Crystal record: Ba2CaMgGe2 (Pmc21)

Ba2CaMgGe2 was derived from BaCaGe (Pnma) by replacing 50% of the Ca by Mg in an ordered pattern.

Method
VASP relaxed the cell in HSE06, with PBE PAW potentials (Mg, Ca_sv, Ge_d, Ba_sv_GW), a 520 eV cutoff, Gaussian smearing of 0.02 eV, 25% exact exchange screened at 0.2 1/Å, and energies, forces and stresses corrected to twice the k-points along each axis by r2SCAN's change. A copy was also relaxed with r2SCAN (VASP) and the machine-learned potential PET-OMAD-S.

Computing times, on virtual CPUs of a shared Intel Xeon server
Method | k-points | One run
HSE06 (VASP) | 2×3×2 | not given
r2SCAN (VASP) | 3×5×3 | not given
GLLB-SC (GPAW) | 3×5×3 | 5.2 min on 2 CPUs
PET-OMAD-S | n/a | under 1 s on 1 CPU
One run is the wall time to compute the 12-atom cell from scratch, at fixed geometry with those k-points, plus any analysis of its bands, orbitals and charges, which differs between methods. Semilocal runs correct the energies, forces and stresses of HSE06 (VASP) for a coarse k-mesh, and a single run's time leaves them out.

The HSE06 k-mesh is coarse, which can put its gap about 0.1 eV off.

Structure
data_Ba2CaMgGe2
_symmetry_space_group_name_H-M 'Pmc21'
_symmetry_Int_Tables_number 26
_cell_length_a 4.917
_cell_length_b 9.057
_cell_length_c 8.36
_cell_angle_alpha 90
_cell_angle_beta 90
_cell_angle_gamma 90
loop_
_atom_site_label
_atom_site_fract_x
_atom_site_fract_y
_atom_site_fract_z
Ca1 0.5 0.1802 0.8617
Mg1 0 0.3137 0.138
Ge1 0.5 0.1491 0.221
Ge2 0 0.6339 0.2861
Ba1 0.5 0.4375 0.4782
Ba2 0 0.0797 0.515

Properties
Band gap (eV): HSE06 gives 0.59, r2SCAN gives 0.43
Formation energy (eV/atom): HSE06 gives −0.592, r2SCAN gives −0.644, PET-OMAD-S gives −0.560
Volume per atom (Å³): HSE06 gives 31.02, r2SCAN gives 30.85, PET-OMAD-S gives 29.72
Bulk modulus (GPa): PET-OMAD-S gives 32

In HSE06 the gap is indirect. PBEsol in the program VASP disagrees on the band gap, giving 0.15 eV.

Stability
At 0 K, PET-OMAD-S finds no imaginary vibration in a supercell of 24 atoms. Its HSE06 energy of mixing from BaCaGe and BaMgGe in the Pnma structure is +12 meV/atom.